CaTa2V2O11 (R-3m)

The starting structure is that of BaNb2V2O11 (R-3m), with Ba replaced by Ca, and Nb replaced by Ta.

Method
VASP relaxed the atoms and the lattice in PBE+U, with PBE PAW potentials (O, Ca_pv, V_pv, Ta_pv), a 520 eV cutoff, Gaussian smearing of 0.05 eV, U = 3.25 eV on V d and 5×5×5 k-points along the computed cell's own vectors. r2SCAN was run once at that geometry, with no U, from the same starting spins. The spins are collinear and spin–orbit coupling is left out, so no moment has an orbital part. An atom's moment is the part within a sphere round it, so the atoms' moments needn't add up to the cell's.

Computing times, on virtual CPUs of a shared Intel Xeon server
Method | k-points | Work | Runs | Total CPU time
PBE+U (VASP) | 5×5×5 | 1 cell of 16 atoms, relaxed | 3 | 32 min
r2SCAN (VASP) | 5×5×5 | 1 cell of 16 atoms, fixed geometry | 1 | 31 min
A total includes any relaxation, mostly from another method's geometry, and further runs for band edges, spin states, other properties or references, whose cells and meshes can differ.

A machine-learned potential finds that the relaxed structure, once disturbed, distorts and gains about 12 meV per atom or more. The PBE+U formation energy is against the pure elements, each relaxed by the same method but with no U on V. It includes the fitted corrections of Wang et al. (2021) that the Materials Project uses: −0.687 eV for each O and −1.700 eV for each V. In a test on known compounds, such values lay typically 0.05 eV per atom from measured enthalpies, and over 0.18 in one case of ten. It doesn't show whether the crystal is stable against other compounds.

Structure
The crystal is trigonal, R-3m (No. 166, hexagonal axes), with a = 5.629 Å, c = 26.018 Å. These and the sites are of the conventional cell, and the computed one has 16 atoms.

Element | Site | Position | Spin moment in PBE+U (μB) | Spin moment in r2SCAN (μB)
O | 9d | 0, 1/2, 1/2 | 0.00 | 0.00
O | 18h | 0.1582, 0.3164, 0.0746 | 0.00 | 0.00
O | 6c | 0, 0, 0.3252 | 0.00 | 0.00
Ca | 3a | 0, 0, 0 | 0.00 | 0.00
V | 6c | 0, 0, 0.3887 | 0.00 | 0.00
Ta | 6c | 0, 0, 0.1276 | 0.00 | 0.00

Results
Property | Method and value
Net spin moment of the 16-atom cell | PBE+U gives 0.00 μB, r2SCAN gives 0.00 μB
Formation energy | PBE+U gives −2.987 eV/atom
Volume | PBE+U gives 14.87 Å³ per atom

In PBE+U the state given has no atom with a moment of 0.1 μB or more, and a gap at the computed k-points. Its spins started with sizes of 3 μB on V. The crystal was first relaxed from a start with parallel spins, and one other pattern of signs was then tried at that geometry. That ended with much the same moments as the first. An order that wasn't tried may lie lower. The relaxation kept the symmetry of the atoms and their starting spins. Any distortions of under 0.02 Å were then averaged out.